Computed properties of Pb2MnWO6 (C2/m)

Pb2MnWO6 was derived from Pb2CoWO6 (C2/m) by replacing Co by Mn.

r2SCAN: meta-GGA DFT (VASP), gave the structure
HSE06: hybrid DFT (VASP), at the r2SCAN geometry
PBEsol: plane-wave DFT (VASP), relaxed for itself

Computing times, on virtual CPUs of a shared Intel Xeon server
Method | k-points | One run
r2SCAN (VASP) | 7×7×7 | not given
PBEsol (VASP) | 7×7×7 | not given
TASK (VASP) | 7×7×7 | not given
HSE06 (VASP) | 4×4×4 | not given
PBEsol+DMFT (w2dynamics) | 8×8×8 | 13 min on 8 CPUs
One run is the wall time to compute the 10-atom cell from scratch, at fixed geometry with those k-points, plus any analysis of its bands, orbitals and charges, which differs between methods. DMFT's k-points and times are for primitive cells, which can have fewer atoms, and one run covers its bands and all the iterations of its loop.

Spin-orbit coupling is left out of the properties listed below, though the crystal holds Pb and W. The formation energy's elemental references include antiferromagnetic fcc Mn. The spins were started parallel, and another order may lie lower.

{"space_group": "C2/m (No. 12)", "abc_angstrom": [9.82, 5.698, 5.802], "angles": [90, 125.51, 90], "sites": [["O", "4i", 0.2654, 0, 0.1954], ["O", "8j", 0.0414, 0.2601, 0.3094], ["Mn", "2a", 0, 0, 0], ["W", "2d", 0, 0.5, 0.5], ["Pb", "4i", 0.2487, 0, 0.7353]]}

At 0 K, the machine-learned potential CHGNet 0.3.0 finds it unstable, with imaginary vibration at the zone centre (down to 98i cm⁻¹).

Property | Method and value
Band gap (eV) | r2SCAN gives 0.73, HSE06 gives 2.12, PBEsol gives 0.00
Formation energy (eV/atom) | r2SCAN gives −1.906, PBEsol gives −1.680
Spin moment per atom (μB) | r2SCAN gives 0.50, HSE06 gives 0.50, PBEsol gives 0.50
Volume per atom (Å³) | r2SCAN gives 13.21, PBEsol gives 12.94
Harmonic-mean electron mass (m_e) | r2SCAN gives 0.800

In r2SCAN the valence edge is mainly Mn d and O p; the conduction edge is mainly W d. Dynamical mean-field theory (PBEsol+DMFT in w2dynamics; U = 6.8 eV and J = 0.76 eV on Mn d; a static U of 8 eV on O p) describes the paramagnet at 600 K. Such results depend on U and J, and a gap is typically 0.6 eV off. The paramagnet is an insulator, whose states are 54% Mn d just below the gap and 1% just above. It has a gap of about 2.4 eV and unscreened d moments of up to 4.8 μB.